LaHf2Ag3 (P4/mmm)

LaHf2Ag3 was built from LaSc2Ag3 (P4/mmm) by replacing Sc by Hf.

r2SCAN: meta-GGA DFT (our DFT code), gave the structure
HSE06: hybrid DFT (our DFT code), relaxed for itself

Computing times, on virtual CPUs of a shared AMD EPYC server
Method | k-points | One run
r2SCAN (our DFT code) | 12×12×4 | 90 s on 1 CPU
r2SCAN (VASP) | 12×12×4 | not given
MS0 (VASP) | 12×12×4 | not given
r2SCAN+D3(BJ) (our DFT code) | 12×12×4 | 48 s on 1 CPU
HSE12s (our DFT code) | 10×10×3 | 48 s on 6 CPUs
HSE06 (our DFT code) | 10×10×3 | 53 s on 6 CPUs
One run is the wall time to compute the 6-atom cell from scratch, at fixed geometry with those k-points, plus any analysis of its bands, orbitals and charges, which differs between methods.

A machine-learned potential finds that this structure, once disturbed, distorts and gains at least 12 meV per atom. The plasma energy is the unscreened one, from the bands' slopes on the Fermi surface, which was sampled on a fine grid of its own, and not on the k-mesh. It is not the plasmon's energy, which is shifted by transitions between bands. Among metals that have been measured, Drude fits to optical data mostly come within 10% of such values for simple and noble metals. They are up to about 40% lower for transition metals and their compounds, and lower still for strongly correlated ones. The mean over directions is a root mean square. Spin-orbit coupling can matter with Hf: in tests on metals with 5d elements, it lowered the plasma energy by 5% typically and 17% at most. The product ρλ of resistivity and mean free path follows from the Fermi surface alone, which was sampled on a fine grid of its own, and not on the k-mesh. It assumes one mean free path λ for all electrons, and gives neither ρ nor λ by itself. The smaller it is, the less resistivity a thin film's or wire's surfaces add. As a guide to real films it is rough: among metals that have been measured, fits to resistivity against thickness match it for some, and are larger for most, at times tenfold. The mean over directions is a harmonic one, and can be far from the value in any one direction: here the values in the basal plane and along c differ by a factor of up to 2.1. Spin-orbit coupling can matter with Hf: in tests on W and Pt, it raised ρλ by 10 to 25%. HSE06 tends to make a metal's bands too wide and its moments too large, so a GGA is often nearer to measurement.

The crystal is tetragonal (P4/mmm). Its primitive cell in fractional coordinates:
a, b, c = 3.491, 3.491, 10.781 Å; α, β, γ = 90°, 90°, 90°
Hf 0 0 0.3492
Hf 0 0 0.6508
Ag 0.5 0.5 0.5
Ag 0.5 0.5 0.2106
Ag 0.5 0.5 0.7894
La 0 0 0

Property | r2SCAN | HSE06
Formation energy (eV/atom) | 0.028 | 0.054
Volume per atom (Å³) | 21.90 | 22.26
Drude plasma energy (mean over directions), in eV | 3.66 | n/a
Resistivity times mean free path, ρλ (mean over directions), in 10⁻¹⁶ Ω m² | 12.6 | n/a

It has no band gap in r2SCAN. It has none in HSE12s or HSE06 either.

At 0 K, PBEsol in our DFT code finds almost no stiffness against one strain. In r2SCAN it is unstable against its elements.